Relaxed structures: TiMo3N4

A uniaxial stress strained TiMo3N4 along [11-20]. Positive strain is tensile. The atoms and the rest of the lattice relaxed, so that the only stress is the imposed one.

TiMo3N4 (P-6m2), relaxed in MS2 (VASP):
{"group": "P-6m2", "cell": {"a": 2.841, "c": 11.317}, "sites": [["Mo", "1b", 0, 0, 0.5], ["Mo", "2g", 0, 0, 0.2459], ["N", "2h", "1/3", "2/3", 0.122], ["N", "2i", "2/3", "1/3", 0.3805], ["Ti", "1a", 0, 0, 0]]}

TiMo3N4 (P-6m2), -1.6% uniaxial strain along [11-20], relaxed in PBEsol (VASP):
{"group": "Amm2", "cell": {"a": 11.27, "b": 2.783, "c": 4.918}, "sites": [["Mo", "2b", 0.5, 0, 0.9984], ["Mo", "4c", 0.2459, 0, 0.0006], ["N", "4c", 0.1224, 0, 0.6691], ["N", "4c", 0.3798, 0, 0.3306], ["Ti", "2a", 0, 0, 0.0011]]}

TiMo3N4 (P-6m2), -0.8% uniaxial strain along [11-20], relaxed in PBEsol (VASP):
{"group": "Amm2", "cell": {"a": 11.252, "b": 2.806, "c": 4.908}, "sites": [["Mo", "2b", 0.5, 0, 0.9992], ["Mo", "4c", 0.246, 0, 0.0004], ["N", "4c", 0.1225, 0, 0.6679], ["N", "4c", 0.3798, 0, 0.3319], ["Ti", "2a", 0, 0, 0.0006]]}

TiMo3N4 (P-6m2), +0.8% uniaxial strain along [11-20], relaxed in PBEsol (VASP):
{"group": "Amm2", "cell": {"a": 11.213, "b": 2.851, "c": 4.89}, "sites": [["Mo", "2b", 0.5, 0, 0.9992], ["Mo", "4c", 0.2462, 0, 0.0004], ["N", "4c", 0.1227, 0, 0.3345], ["N", "4c", 0.3797, 0, 0.6652], ["Ti", "2a", 0, 0, 0.0005]]}

TiMo3N4 (P-6m2), +1.6% uniaxial strain along [11-20], relaxed in PBEsol (VASP):
{"group": "Amm2", "cell": {"a": 11.193, "b": 2.874, "c": 4.881}, "sites": [["Mo", "2b", 0.5, 0, 0.9985], ["Mo", "4c", 0.2463, 0, 0.0008], ["N", "4c", 0.1228, 0, 0.3357], ["N", "4c", 0.3796, 0, 0.6638], ["Ti", "2a", 0, 0, 0.001]]}

TiMo3N4 (P-6m2), +1.6% uniaxial strain along [11-20], relaxed in MS2 (VASP):
{"group": "Amm2", "cell": {"a": 11.275, "b": 2.887, "c": 4.904}, "sites": [["Mo", "2b", 0.5, 0, 0.9982], ["Mo", "4c", 0.2461, 0, 0.0006], ["N", "4c", 0.1222, 0, 0.3358], ["N", "4c", 0.3804, 0, 0.6638], ["Ti", "2a", 0, 0, 0.0015]]}

TiMo3N4 (P-6m2), +1.6% uniaxial strain along [11-20], other dimensions held, relaxed in PBEsol (VASP):
{"group": "Amm2", "cell": {"a": 11.233, "b": 2.874, "c": 4.899}, "sites": [["Mo", "2b", 0.5, 0, 0.9987], ["Mo", "4c", 0.2463, 0, 0.0007], ["N", "4c", 0.123, 0, 0.3352], ["N", "4c", 0.3799, 0, 0.6644], ["Ti", "2a", 0, 0, 0.0009]]}
